Relaxed structures: Cs3RbTe2

In Cs3RbTe2, one Te atom in 8 was replaced by Se, Br or Sb. All runs used one cell of 24 atoms, in which the atoms and the lattice relaxed.

Se substituting for Te in Cs3RbTe2 (P-4m2), 1 in 8, relaxed in r2SCAN:
{"group": "Imm2", "cell": {"a": 12.455, "b": 12.455, "c": 17.609}, "sites": [["Cs", "4c", 0.2416, 0, 0.7541], ["Cs", "4c", 0.2429, 0, 0.9965], ["Cs", "4c", 0.2491, 0.5, 0.0005], ["Cs", "4c", 0.2494, 0.5, 0.7496], ["Cs", "4d", 0, 0.2429, 0.9964], ["Cs", "4d", 0, 0.2508, 0.5003], ["Rb", "4d", 0, 0.2439, 0.753], ["Rb", "4d", 0, 0.2516, 0.2493], ["Se", "2a", 0, 0, 0.8725], ["Te", "2a", 0, 0, 0.3717], ["Te", "2b", 0, 0.5, 0.3715], ["Te", "2b", 0, 0.5, 0.8721], ["Te", "8e", 0.2498, 0.2504, 0.1282]]}

Se substituting for Te in Cs3RbTe2 (P-4m2), 1 in 8, relaxed in PBEsol:
{"group": "Imm2", "cell": {"a": 12.227, "b": 12.231, "c": 17.29}, "sites": [["Cs", "4c", 0.2419, 0, 0.754], ["Cs", "4c", 0.2431, 0, 0.9966], ["Cs", "4c", 0.2491, 0.5, 0.0005], ["Cs", "4c", 0.2495, 0.5, 0.7496], ["Cs", "4d", 0, 0.2431, 0.9965], ["Cs", "4d", 0, 0.2508, 0.5003], ["Rb", "4d", 0, 0.2443, 0.7529], ["Rb", "4d", 0, 0.2515, 0.2493], ["Se", "2a", 0, 0, 0.8729], ["Te", "2a", 0, 0, 0.3721], ["Te", "2b", 0, 0.5, 0.372], ["Te", "2b", 0, 0.5, 0.8724], ["Te", "8e", 0.2498, 0.2503, 0.1278]]}

Br substituting for Te in Cs3RbTe2 (P-4m2), 1 in 8, spin-polarized, relaxed in r2SCAN:
{"group": "Imm2", "cell": {"a": 12.536, "b": 12.602, "c": 17.742}, "sites": [["Br", "2a", 0, 0, 0.8885], ["Cs", "4c", 0.2401, 0, 0.7474], ["Cs", "4c", 0.2426, 0, 0.5038], ["Cs", "4c", 0.2459, 0.5, 0.5021], ["Cs", "4c", 0.2467, 0, 0.2517], ["Cs", "4d", 0, 0.2417, 0.5008], ["Cs", "4d", 0, 0.2548, 0.9998], ["Rb", "4d", 0, 0.2506, 0.2512], ["Rb", "4d", 0, 0.2602, 0.7372], ["Te", "2a", 0, 0, 0.37], ["Te", "2b", 0, 0.5, 0.3718], ["Te", "2b", 0, 0.5, 0.8711], ["Te", "8e", 0.2446, 0.2463, 0.1276]]}

Br substituting for Te in Cs3RbTe2 (P-4m2), 1 in 8, spin-polarized, relaxed in PBEsol:
{"group": "Imm2", "cell": {"a": 12.305, "b": 12.418, "c": 17.48}, "sites": [["Br", "2a", 0, 0, 0.8811], ["Cs", "4c", 0.2439, 0.5, 0.504], ["Cs", "4c", 0.2454, 0, 0.7507], ["Cs", "4c", 0.2467, 0, 0.2506], ["Cs", "4c", 0.2485, 0, 0.5004], ["Cs", "4d", 0, 0.2477, 0.498], ["Cs", "4d", 0, 0.2534, 0.0001], ["Rb", "4d", 0, 0.2508, 0.2505], ["Rb", "4d", 0, 0.2676, 0.7417], ["Te", "2a", 0, 0, 0.3721], ["Te", "2b", 0, 0.5, 0.3715], ["Te", "2b", 0, 0.5, 0.8728], ["Te", "8e", 0.2487, 0.2505, 0.1276]]}

Sb substituting for Te in Cs3RbTe2 (P-4m2), 1 in 8, spin-polarized, relaxed in r2SCAN:
{"group": "Imm2", "cell": {"a": 12.498, "b": 12.615, "c": 17.834}, "sites": [["Cs", "4c", 0.2487, 0.5, 0.9972], ["Cs", "4c", 0.249, 0.5, 0.2522], ["Cs", "4c", 0.2495, 0.5, 0.7501], ["Cs", "4c", 0.2496, 0.5, 0.4999], ["Cs", "4d", 0, 0.2447, 0.9985], ["Cs", "4d", 0, 0.25, 0.5006], ["Rb", "4d", 0, 0.2452, 0.2518], ["Rb", "4d", 0, 0.2501, 0.7494], ["Sb", "2b", 0, 0.5, 0.1289], ["Te", "2a", 0, 0, 0.1285], ["Te", "2a", 0, 0, 0.628], ["Te", "2b", 0, 0.5, 0.6279], ["Te", "8e", 0.2499, 0.2501, 0.8718]]}

Sb substituting for Te in Cs3RbTe2 (P-4m2), 1 in 8, spin-polarized, relaxed in PBEsol:
{"group": "Imm2", "cell": {"a": 12.268, "b": 12.374, "c": 17.51}, "sites": [["Cs", "4c", 0.248, 0.5, 0.9974], ["Cs", "4c", 0.2483, 0.5, 0.2521], ["Cs", "4c", 0.2495, 0.5, 0.75], ["Cs", "4c", 0.2497, 0.5, 0.5], ["Cs", "4d", 0, 0.2451, 0.9986], ["Cs", "4d", 0, 0.2498, 0.5006], ["Rb", "4d", 0, 0.2457, 0.2514], ["Rb", "4d", 0, 0.2498, 0.7494], ["Sb", "2b", 0, 0.5, 0.1285], ["Te", "2a", 0, 0, 0.128], ["Te", "2a", 0, 0, 0.6277], ["Te", "2b", 0, 0.5, 0.6275], ["Te", "8e", 0.2499, 0.2501, 0.8722]]}
